Relaxed structures: Y5Si3

In Y5Si3, one Y atom in 20 (15-fold site) was replaced by Ti or Gd. All runs used one cell of 32 atoms, in which the atoms and the lattice relaxed.

Y5Si3 (P63/mcm), relaxed in PBEsol:
{"group": "P6_3/mcm", "cell": {"a": 8.374, "c": 6.288}, "sites": [["Si", "6g", 0, 0.3947, 0.75], ["Y", "4d", "1/3", "2/3", 0], ["Y", "6g", 0, 0.2437, 0.25]]}

Ti substituting for Y (15-fold site) in Y5Si3 (P63/mcm), 1 in 20, relaxed in PBEsol:
{"group": "Amm2", "cell": {"a": 12.477, "b": 14.382, "c": 8.349}, "sites": [["Si", "2a", 0, 0, 0.5952], ["Si", "2b", 0.5, 0, 0.6046], ["Si", "4c", 0.2427, 0, 0.3952], ["Si", "4d", 0, 0.185, 0.1988], ["Si", "4e", 0.5, 0.198, 0.198], ["Si", "8f", 0.249, 0.1974, 0.8032], ["Ti", "2a", 0, 0, 0.2544], ["Y", "2b", 0.5, 0, 0.2416], ["Y", "4c", 0.2511, 0, 0.7537], ["Y", "4d", 0, 0.1199, 0.8776], ["Y", "4e", 0.5, 0.122, 0.8792], ["Y", "8f", 0.1229, 0.1676, 0.5], ["Y", "8f", 0.2445, 0.1208, 0.1229], ["Y", "8f", 0.374, 0.1661, 0.4988]]}

Ti substituting for Y (15-fold site) in Y5Si3 (P63/mcm), 1 in 20, relaxed in r2SCAN:
{"group": "Amm2", "cell": {"a": 12.704, "b": 14.521, "c": 8.43}, "sites": [["Si", "2a", 0, 0, 0.5988], ["Si", "2b", 0.5, 0, 0.605], ["Si", "4c", 0.2456, 0, 0.3942], ["Si", "4d", 0, 0.1848, 0.1986], ["Si", "4e", 0.5, 0.1974, 0.1977], ["Si", "8f", 0.2482, 0.1968, 0.8038], ["Ti", "2a", 0, 0, 0.2521], ["Y", "2b", 0.5, 0, 0.2421], ["Y", "4c", 0.2511, 0, 0.7535], ["Y", "4d", 0, 0.1205, 0.8784], ["Y", "4e", 0.5, 0.1219, 0.879], ["Y", "8f", 0.1227, 0.1661, 0.499], ["Y", "8f", 0.2441, 0.121, 0.123], ["Y", "8f", 0.374, 0.167, 0.4991]]}

Gd substituting for Y (15-fold site) in Y5Si3 (P63/mcm), 1 in 20, spin-polarized, relaxed in PBEsol:
{"group": "Amm2", "cell": {"a": 12.582, "b": 14.514, "c": 8.376}, "sites": [["Gd", "2b", 0.5, 0, 0.2434], ["Si", "2a", 0, 0, 0.6053], ["Si", "2b", 0.5, 0, 0.6065], ["Si", "4c", 0.2493, 0, 0.3944], ["Si", "4d", 0, 0.1973, 0.1973], ["Si", "4e", 0.5, 0.1982, 0.1973], ["Si", "8f", 0.25, 0.1973, 0.8026], ["Y", "2a", 0, 0, 0.2439], ["Y", "4c", 0.2502, 0, 0.7562], ["Y", "4d", 0, 0.1218, 0.878], ["Y", "4e", 0.5, 0.122, 0.8786], ["Y", "8f", 0.1249, 0.1668, 0.5001], ["Y", "8f", 0.2494, 0.122, 0.1219], ["Y", "8f", 0.3749, 0.1664, 0.4998]]}

Gd substituting for Y (15-fold site) in Y5Si3 (P63/mcm), 1 in 20, spin-polarized, relaxed in r2SCAN:
{"group": "Amm2", "cell": {"a": 12.811, "b": 14.655, "c": 8.456}, "sites": [["Gd", "2b", 0.5, 0, 0.2436], ["Si", "2a", 0, 0, 0.606], ["Si", "2b", 0.5, 0, 0.6084], ["Si", "4c", 0.2494, 0, 0.3936], ["Si", "4d", 0, 0.1969, 0.1969], ["Si", "4e", 0.5, 0.1982, 0.1967], ["Si", "8f", 0.2499, 0.197, 0.803], ["Y", "2a", 0, 0, 0.2437], ["Y", "4c", 0.2503, 0, 0.7562], ["Y", "4d", 0, 0.1217, 0.8781], ["Y", "4e", 0.5, 0.1221, 0.8789], ["Y", "8f", 0.1246, 0.1668, 0.5001], ["Y", "8f", 0.2494, 0.122, 0.1218], ["Y", "8f", 0.3751, 0.1663, 0.4996]]}
